Relaxed structures: BaCuBiS3

A uniaxial stress strained BaCuBiS3 along [010]. Positive strain is tensile. Indices refer to the conventional cell of the ordered crystal (P21/m). The atoms and the rest of the lattice relaxed, so that the only stress is the imposed one.

BaCuBiS3 (P21/m), -0.75% uniaxial strain along [010], relaxed in r2SCAN (VASP):
{"group": "P2_1/m", "cell": {"a": 8.745, "b": 4.026, "c": 8.883, "beta": 104.49}, "sites": [["Ba", "2e", 0.1853, 0.75, 0.7419], ["Bi", "2e", 0.3319, 0.25, 0.3366], ["Cu", "2e", 0.0784, 0.75, 0.0871], ["S", "2e", 0.1113, 0.75, 0.362], ["S", "2e", 0.1986, 0.25, 0.0182], ["S", "2e", 0.442, 0.25, 0.669]]}

BaCuBiS3 (P21/m), -0.75% uniaxial strain along [010], relaxed in PBEsol (VASP):
{"group": "P2_1/m", "cell": {"a": 8.653, "b": 3.971, "c": 8.756, "beta": 104.05}, "sites": [["Ba", "2e", 0.1818, 0.75, 0.741], ["Bi", "2e", 0.3329, 0.25, 0.3369], ["Cu", "2e", 0.0799, 0.75, 0.0885], ["S", "2e", 0.1103, 0.75, 0.3635], ["S", "2e", 0.1982, 0.25, 0.0159], ["S", "2e", 0.4392, 0.25, 0.6696]]}

BaCuBiS3 (P21/m), +0.75% uniaxial strain along [010], relaxed in r2SCAN (VASP):
{"group": "P2_1/m", "cell": {"a": 8.68, "b": 4.086, "c": 8.868, "beta": 104.38}, "sites": [["Ba", "2e", 0.1857, 0.75, 0.7427], ["Bi", "2e", 0.3318, 0.25, 0.3371], ["Cu", "2e", 0.079, 0.75, 0.0872], ["S", "2e", 0.1116, 0.75, 0.3621], ["S", "2e", 0.1988, 0.25, 0.0184], ["S", "2e", 0.4426, 0.25, 0.6695]]}

BaCuBiS3 (P21/m), +0.75% uniaxial strain along [010], relaxed in PBEsol (VASP):
{"group": "P2_1/m", "cell": {"a": 8.586, "b": 4.032, "c": 8.739, "beta": 103.92}, "sites": [["Ba", "2e", 0.1821, 0.75, 0.7417], ["Bi", "2e", 0.3328, 0.25, 0.3374], ["Cu", "2e", 0.0804, 0.75, 0.0883], ["S", "2e", 0.1106, 0.75, 0.3636], ["S", "2e", 0.1984, 0.25, 0.0161], ["S", "2e", 0.4398, 0.25, 0.6703]]}

BaCuBiS3 (P21/m), +1.5% uniaxial strain along [010], relaxed in r2SCAN (VASP):
{"group": "P2_1/m", "cell": {"a": 8.648, "b": 4.117, "c": 8.86, "beta": 104.32}, "sites": [["Ba", "2e", 0.1859, 0.75, 0.7431], ["Bi", "2e", 0.3318, 0.25, 0.3374], ["Cu", "2e", 0.0791, 0.75, 0.0873], ["S", "2e", 0.1118, 0.75, 0.3622], ["S", "2e", 0.1988, 0.25, 0.0186], ["S", "2e", 0.4428, 0.25, 0.6698]]}

BaCuBiS3 (P21/m), +1.5% uniaxial strain along [010], relaxed in PBEsol (VASP):
{"group": "P2_1/m", "cell": {"a": 8.553, "b": 4.062, "c": 8.731, "beta": 103.86}, "sites": [["Ba", "2e", 0.1823, 0.75, 0.7421], ["Bi", "2e", 0.3328, 0.25, 0.3377], ["Cu", "2e", 0.0807, 0.75, 0.0884], ["S", "2e", 0.1108, 0.75, 0.3636], ["S", "2e", 0.1985, 0.25, 0.0162], ["S", "2e", 0.44, 0.25, 0.6706]]}

BaCuBiS3 (P21/m), +1.5% uniaxial strain along [010], other dimensions held, relaxed in r2SCAN (VASP):
{"group": "P2_1/m", "cell": {"a": 8.712, "b": 4.117, "c": 8.874, "beta": 104.43}, "sites": [["Ba", "2e", 0.1851, 0.75, 0.7424], ["Bi", "2e", 0.3323, 0.25, 0.3371], ["Cu", "2e", 0.0786, 0.75, 0.087], ["S", "2e", 0.1131, 0.75, 0.3618], ["S", "2e", 0.1977, 0.25, 0.0181], ["S", "2e", 0.4427, 0.25, 0.6692]]}

BaCuBiS3 (P21/m), +1.5% uniaxial strain along [010], other dimensions held, relaxed in PBEsol (VASP):
{"group": "P2_1/m", "cell": {"a": 8.62, "b": 4.062, "c": 8.748, "beta": 103.99}, "sites": [["Ba", "2e", 0.1813, 0.75, 0.7413], ["Bi", "2e", 0.3334, 0.25, 0.3373], ["Cu", "2e", 0.0803, 0.75, 0.0878], ["S", "2e", 0.1122, 0.75, 0.3631], ["S", "2e", 0.1973, 0.25, 0.0156], ["S", "2e", 0.4399, 0.25, 0.6699]]}
